Relaxed structures: SrLaAs2O8

One point defect at a time was put into SrLaAs2O8: O vacancy (site 2 of 2); Sr interstitial. The perfect cell has 24 atoms. Its lattice was held, and the atoms relaxed.

SrLaAs2O8 (I-4), relaxed in r2SCAN:
{"group": "I-4", "cell": {"a": 5.219, "c": 11.985}, "sites": [["As", "2b", 0, 0, 0.5], ["As", "2c", 0, 0.5, 0.25], ["La", "2d", 0, 0.5, 0.75], ["O", "8g", 0.1198, 0.7573, 0.5781], ["O", "8g", 0.1283, 0.256, 0.1756], ["Sr", "2a", 0, 0, 0]]}

SrLaAs2O8 (I-4), relaxed in PBEsol:
{"group": "I-4", "cell": {"a": 5.201, "c": 11.888}, "sites": [["As", "2a", 0, 0, 0], ["As", "2d", 0, 0.5, 0.75], ["La", "2c", 0, 0.5, 0.25], ["O", "8g", 0.1235, 0.7561, 0.0792], ["O", "8g", 0.1325, 0.255, 0.6746], ["Sr", "2b", 0, 0, 0.5]]}

SrLaAs2O8 (I-4), relaxed in r2SCAN+D4:
{"group": "I-4", "cell": {"a": 5.205, "c": 11.937}, "sites": [["As", "2a", 0, 0, 0], ["As", "2d", 0, 0.5, 0.75], ["La", "2c", 0, 0.5, 0.25], ["O", "8g", 0.1208, 0.7573, 0.0783], ["O", "8g", 0.1287, 0.2558, 0.6752], ["Sr", "2b", 0, 0, 0.5]]}

A neutral O vacancy (site 2 of 2) in SrLaAs2O8 (I-4), 24-atom cell, relaxed in r2SCAN:
23
Lattice="-2.6093 -2.6093 -5.9925 2.6093 2.6093 -5.9925 5.2186 -5.2186 0" pbc="T T T"
Sr 0.118 -0.137 -11.835
O 4.743 -3.934 -9.704
O 0.745 -1.376 -9.734
La 2.609 -5.282 -8.883
As 0.009 -2.678 -8.917
O 3.673 -1.716 -8.359
O 1.207 -3.364 -7.939
O 1.275 -0.166 -7.022
O 3.865 -4.473 -6.83
Sr 2.588 -2.373 -6.084
As 5.185 -5.065 -5.965
As 5.291 -0.243 -6.044
O -0.468 -1.31 -5.202
O 0.977 -4.273 -5.017
O 4.647 -1.335 -4.961
O 5.864 -3.91 -4.946
O 3.391 -4.048 -3.889
O 1.986 -1.335 -3.862
As 1.989 -4.884 -3.64
La -0.129 -2.315 -3.003
O 1.215 0.5 -2.116
O 3.877 -3.588 -0.965
O 1.468 -2.021 -0.818

A neutral O vacancy (site 2 of 2) in SrLaAs2O8 (I-4), 24-atom cell, relaxed in PBEsol:
23
Lattice="-2.6006 -2.6006 -5.9439 2.6006 2.6006 -5.9439 5.2011 -5.2011 0" pbc="T T T"
Sr 0.117 -0.124 -11.742
O 0.768 -1.365 -9.67
O 4.715 -3.941 -9.627
La 2.604 -5.261 -8.812
As 0.011 -2.667 -8.849
O 3.679 -1.706 -8.257
O 1.217 -3.37 -7.873
O 1.276 -0.196 -6.966
O 3.843 -4.453 -6.785
Sr 2.58 -2.379 -6.03
As 5.262 -0.233 -6.008
As 5.163 -5.054 -5.908
O -0.491 -1.314 -5.131
O 0.963 -4.23 -4.971
O 5.862 -3.883 -4.901
O 4.61 -1.33 -4.918
O 3.402 -4.036 -3.874
O 1.957 -1.336 -3.841
As 1.992 -4.872 -3.605
La -0.123 -2.336 -2.974
O 1.215 0.529 -2.087
O 3.871 -3.577 -0.97
O 1.445 -1.99 -0.838

A neutral O vacancy (site 2 of 2) in SrLaAs2O8 (I-4), 24-atom cell, relaxed in r2SCAN+D4:
23
Lattice="-2.6024 -2.6024 -5.9684 2.6024 2.6024 -5.9684 5.2047 -5.2047 0" pbc="T T T"
Sr 0.115 -0.136 -11.791
O 4.737 -3.928 -9.663
O 0.749 -1.374 -9.7
As 0.009 -2.67 -8.881
La 2.603 -5.264 -8.846
O 3.666 -1.714 -8.318
O 1.202 -3.357 -7.9
O 1.27 -0.171 -6.996
O 3.851 -4.456 -6.803
Sr 2.58 -2.365 -6.058
As 5.275 -0.24 -6.022
As 5.169 -5.051 -5.941
O -0.471 -1.31 -5.183
O 0.975 -4.258 -4.997
O 5.854 -3.899 -4.925
O 4.633 -1.329 -4.936
O 3.389 -4.039 -3.876
O 1.98 -1.334 -3.848
As 1.988 -4.872 -3.623
La -0.13 -2.307 -2.992
O 1.21 0.502 -2.106
O 3.864 -3.582 -0.966
O 1.458 -2.013 -0.82

A neutral Sr interstitial in SrLaAs2O8 (I-4), 24-atom cell, relaxed in r2SCAN:
25
Lattice="-2.6093 -2.6093 -5.9925 2.6093 2.6093 -5.9925 5.2186 -5.2186 0" pbc="T T T"
O 4.533 -3.959 -10.152
O 0.715 -1.35 -9.803
As 0 -2.609 -8.937
La 2.609 0 -8.906
La 2.609 -5.219 -8.843
O 3.94 -2.056 -8.428
O 1.23 -3.318 -8.006
O -1.23 -1.901 -8.006
O 1.246 -0.528 -6.915
O 3.96 -4.619 -6.796
Sr 5.219 -2.609 -6.572
As 0.001 -5.111 -5.872
Sr -2.274 -2.74 -5.925
Sr 2.274 -2.478 -5.925
As -0.001 -0.108 -5.872
O 0.577 -3.827 -5.004
O -0.577 -1.392 -5.004
O 5.915 -4.091 -4.915
O 4.522 -1.127 -4.915
O 3.295 -3.869 -4.159
O 1.894 -1.259 -3.811
As 2.609 -5.219 -3.447
O 3.888 -5.772 -2.435
O 1.363 -2.081 -0.922
O 3.868 -3.209 -0.803

A neutral Sr interstitial in SrLaAs2O8 (I-4), 24-atom cell, relaxed in PBEsol:
25
Lattice="-2.6006 -2.6006 -5.9439 2.6006 2.6006 -5.9439 5.2011 -5.2011 0" pbc="T T T"
O 4.487 -3.953 -10.067
O 0.738 -1.339 -9.747
As 0 -2.601 -8.881
La 2.601 -5.201 -8.77
La 2.601 0 -8.828
O 3.922 -2.03 -8.338
O 1.229 -3.329 -7.942
O -1.229 -1.872 -7.942
O 1.245 -0.559 -6.871
O 3.94 -4.592 -6.752
Sr 5.201 -2.601 -6.504
Sr -2.278 -2.718 -5.888
Sr 2.278 -2.483 -5.888
As 0.001 -5.087 -5.821
As -0.001 -0.114 -5.821
O 5.922 -4.075 -4.869
O 0.612 -3.813 -4.94
O -0.612 -1.388 -4.94
O 4.48 -1.126 -4.869
O 3.315 -3.849 -4.123
O 1.862 -1.262 -3.803
As 2.601 -5.201 -3.417
O 3.88 -5.771 -2.394
O 1.356 -2.041 -0.927
O 3.862 -3.21 -0.808

A neutral Sr interstitial in SrLaAs2O8 (I-4), 24-atom cell, relaxed in r2SCAN+D4:
25
Lattice="-2.6024 -2.6024 -5.9684 2.6024 2.6024 -5.9684 5.2047 -5.2047 0" pbc="T T T"
O 4.519 -3.952 -10.109
O 0.717 -1.345 -9.772
As 0 -2.602 -8.906
La 2.602 0 -8.871
La 2.602 -5.205 -8.807
O 3.925 -2.053 -8.388
O 1.226 -3.312 -7.973
O -1.226 -1.893 -7.973
O 1.241 -0.531 -6.891
O 3.946 -4.604 -6.768
Sr 5.205 -2.602 -6.537
Sr -2.277 -2.733 -5.909
Sr 2.277 -2.471 -5.909
As 0.003 -5.093 -5.847
As -0.003 -0.112 -5.847
O 0.588 -3.814 -4.981
O -0.588 -1.39 -4.981
O 5.903 -4.086 -4.89
O 4.506 -1.119 -4.89
O 3.289 -3.855 -4.14
O 1.886 -1.257 -3.804
As 2.602 -5.205 -3.432
O 3.882 -5.754 -2.419
O 1.361 -2.072 -0.923
O 3.862 -3.203 -0.8
